Trigonal Cs2Y2S3Se from first principles

This crystal was derived from Cs2La2S3Se (P3m1) by replacing La by Y.

We optimised the atoms and lattice with plane-wave HSE06 in our DFT code, keeping the symmetry. For comparison we relaxed it with r2SCAN (our DFT code), the machine-learned potential PET-MAD-S 1.6 and LAK (VASP).

Computing times, on virtual CPUs of a shared AMD EPYC server
Method | k-points | One run
HSE06 (our DFT code) | 7×7×2 | 73 s on 2 CPUs
r2SCAN (our DFT code) | 7×7×2 | 37 s on 1 CPU
LAK (VASP) | 7×7×2 | not given
B1WC (VASP) | 4×4×1 | not given
HSE06+BSE (VASP) | 7×7×2 | not given
PET-MAD-S 1.6 | n/a | under 1 s on 1 CPU
One run is the wall time to compute the 8-atom cell from scratch, at fixed geometry with those k-points, plus any analysis of its bands, orbitals and charges, which differs between methods. Semilocal runs correct the energies, forces and stresses of B1WC (VASP) for a coarse k-mesh, and a single run's time leaves them out. The time of a method with +BSE in its name includes its semilocal bands and screening, but not the run whose gap it borrows.

The formation energy's elemental references include the S8 molecule.

Trigonal, P3m1 (No. 156), with a = 4.124 Å, c = 16.195 Å
S 1a (0, 0, 0.3335), 1b (1/3, 2/3, 0.1553), 1b (1/3, 2/3, 0.8408)
Se 1a (0, 0, 0.6533)
Cs 1a (0, 0, 0.9986), 1b (1/3, 2/3, 0.4911)
Y 1c (2/3, 1/3, 0.2446), 1c (2/3, 1/3, 0.7524)

At 0 K, HSE06 finds no imaginary vibration at the zone centre.

Property | HSE06 | r2SCAN | PET-MAD-S 1.6 | LAK
Band gap (eV) | 2.78 | 2.29 | n/a | 2.45
Formation energy (eV/atom) | −2.029 | −2.139 | −2.153 | −2.131
Volume per atom (Å³) | 29.82 | 29.91 | 29.90 | 30.68
Bulk modulus (GPa) | n/a | n/a | 43 | n/a
Harmonic-mean electron mass (m_e) | n/a | 0.513 | n/a | 0.527
Harmonic-mean hole mass (m_e) | n/a | 0.70 | n/a | 0.76
Shear modulus (GPa) | n/a | n/a | 27 | n/a
Debye temperature from elasticity (K) | n/a | n/a | 267 | n/a
Highest TO phonon at Γ (cm⁻¹) | 298 | 297 | 300 | n/a

In HSE06 the gap is indirect. Excitons were added by the Bethe-Salpeter equation (HSE06+BSE, in VASP), on r2SCAN bands moved rigidly to the gap of HSE06. The equation's k-mesh and limited bands can put its refractive index 5% off, or 10% near the absorption edge. HSE06's gap is often 1 to 3 eV too narrow in a wide-gap crystal, and about 1 eV in a thin film, which puts the excitons too low by as much, and an index up to 15% too high. In HSE06+BSE, the mean refractive index at 589 nm is 2.49.